Magnetic moments of MgMnGe2O6 (C2/c)

The starting structure is Materials Project mp-1043454.

Method
VASP relaxed the atoms and the lattice in PBE+U, with PBE PAW potentials (O, Mg, Mn_pv, Ge_d), a 520 eV cutoff, Gaussian smearing of 0.05 eV, U = 3.9 eV on Mn d and 4×4×5 k-points along the computed cell's own vectors. r2SCAN was run once at that geometry, with no U, from the same starting spins. The spins are collinear and spin–orbit coupling is left out, so no moment has an orbital part. An atom's moment is the part within a sphere round it, so the atoms' moments needn't add up to the cell's. In a test, such moments on V to Ni lay typically 0.2 to 0.4 μB from measured ordered moments. In a test, a search of spin orders like the one below ended with antiparallel spins for three in four known antiferromagnets, and with parallel ones for seven in eight ferromagnets.

Computing times, on virtual CPUs of a shared Intel Xeon server
Method | k-points | Work | Runs | Total CPU time
PBE+U (VASP) | 4×4×5 | 1 cell of 20 atoms, relaxed | 5 | 76 min
r2SCAN (VASP) | 4×4×5 | 1 cell of 20 atoms, fixed geometry | 1 | 28 min
A total includes any relaxation, mostly from another method's geometry, and further runs for band edges, spin states, other properties or references, whose cells and meshes can differ.

The PBE+U formation energy is against the pure elements, each relaxed by the same method but with no U on Mn. It includes the fitted corrections of Wang et al. (2021) that the Materials Project uses: −0.687 eV for each O and −1.668 eV for each Mn. In a test on known compounds, such values lay typically 0.05 eV per atom from measured enthalpies, and over 0.18 in one case of ten. It doesn't show whether the crystal is stable against other compounds.

Structure
The crystal is monoclinic (C2/c). Its 20-atom cell in POSCAR format:
MgMnGe2O6
1.0
4.925 -4.6478 0.0031
4.925 4.6478 0.0031
-0.9567 0 5.1739
O Mg Mn Ge
12 2 2 4
Direct
0.7108 0.5723 0.0961
0.4277 0.2892 0.4039
0.2892 0.4277 0.9039
0.5723 0.7108 0.5961
0.8496 0.3792 0.6106
0.6208 0.1504 0.8894
0.1504 0.6208 0.3894
0.3792 0.8496 0.1106
0.7831 0.9779 0.3565
0.0221 0.2169 0.1435
0.2169 0.0221 0.6435
0.9779 0.7831 0.8565
0.7271 0.2729 0.25
0.2729 0.7271 0.75
0.906 0.094 0.75
0.094 0.906 0.25
0.6049 0.7918 0.2847
0.2082 0.3951 0.2153
0.3951 0.2082 0.7153
0.7918 0.6049 0.7847

Spin moments in μB, in the same order of atoms:
PBE+U: 0.00 0.00 0.00 0.00 0.02 0.02 −0.02 −0.02 0.00 0.00 0.00 0.00 0.00 0.00 4.62 −4.62 0.00 0.00 0.00 0.00
r2SCAN: 0.00 0.00 0.00 0.00 0.02 0.02 −0.02 −0.02 0.00 0.00 0.00 0.00 0.00 0.00 4.54 −4.54 −0.01 −0.01 0.01 0.01

Results
Property | Method and value
Net spin moment of the 20-atom cell | PBE+U gives 0.00 μB, r2SCAN gives 0.00 μB
Formation energy | PBE+U gives −2.333 eV/atom
Volume | PBE+U gives 11.84 Å³ per atom

In PBE+U the state given has antiparallel spins that cancel, and a gap at the computed k-points. Its spins started with sizes of 5 μB on Mn. The crystal was first relaxed from a start with parallel spins, and one other pattern of signs was then tried at that geometry. That lay 16 meV per atom of Mn below the first state, so it was relaxed in its turn and is the one given. The first had parallel spins, with a net moment of 10.00 μB for this cell. An order that wasn't tried may lie lower. The relaxation kept the symmetry of the atoms and their starting spins. Any distortions of under 0.02 Å were then averaged out.